Relaxed structures: TaNbSi2

In TaNbSi2, every Ta atom was replaced by V, Mo or W. Each began in the structure of TaNbSi2, and the atoms and the lattice relaxed within its symmetry.

VNbSi2 (R-3m), unstable to distortion according to a learned potential, relaxed in PBEsol (VASP):
{"group": "R-3m", "cell": {"a": 3.619, "c": 16.121}, "sites": [["Nb", "3a", 0, 0, 0], ["Si", "6c", 0, 0, 0.242], ["V", "3b", 0, 0, 0.5]]}

MoNbSi2 (R-3m), unstable to distortion according to a learned potential, relaxed in PBEsol (VASP):
{"group": "R-3m", "cell": {"a": 3.624, "c": 16.748}, "sites": [["Mo", "3b", 0, 0, 0.5], ["Nb", "3a", 0, 0, 0], ["Si", "6c", 0, 0, 0.2459]]}

WNbSi2 (R-3m), unstable to distortion according to a learned potential, relaxed in PBEsol (VASP):
{"group": "R-3m", "cell": {"a": 3.598, "c": 17.12}, "sites": [["Nb", "3a", 0, 0, 0], ["Si", "6c", 0, 0, 0.2464], ["W", "3b", 0, 0, 0.5]]}

MoNbSi2 (R-3m), held on the lattice of TaNbSi2, relaxed in r2SCAN (VASP):
{"group": "R-3m", "cell": {"a": 3.632, "c": 17.767}, "sites": [["Mo", "3b", 0, 0, 0.5], ["Nb", "3a", 0, 0, 0], ["Si", "6c", 0, 0, 0.2465]]}

MoNbSi2 (R-3m), held on the lattice of TaNbSi2, relaxed in PBEsol (VASP):
{"group": "R-3m", "cell": {"a": 3.61, "c": 17.634}, "sites": [["Mo", "3b", 0, 0, 0.5], ["Nb", "3a", 0, 0, 0], ["Si", "6c", 0, 0, 0.2464]]}
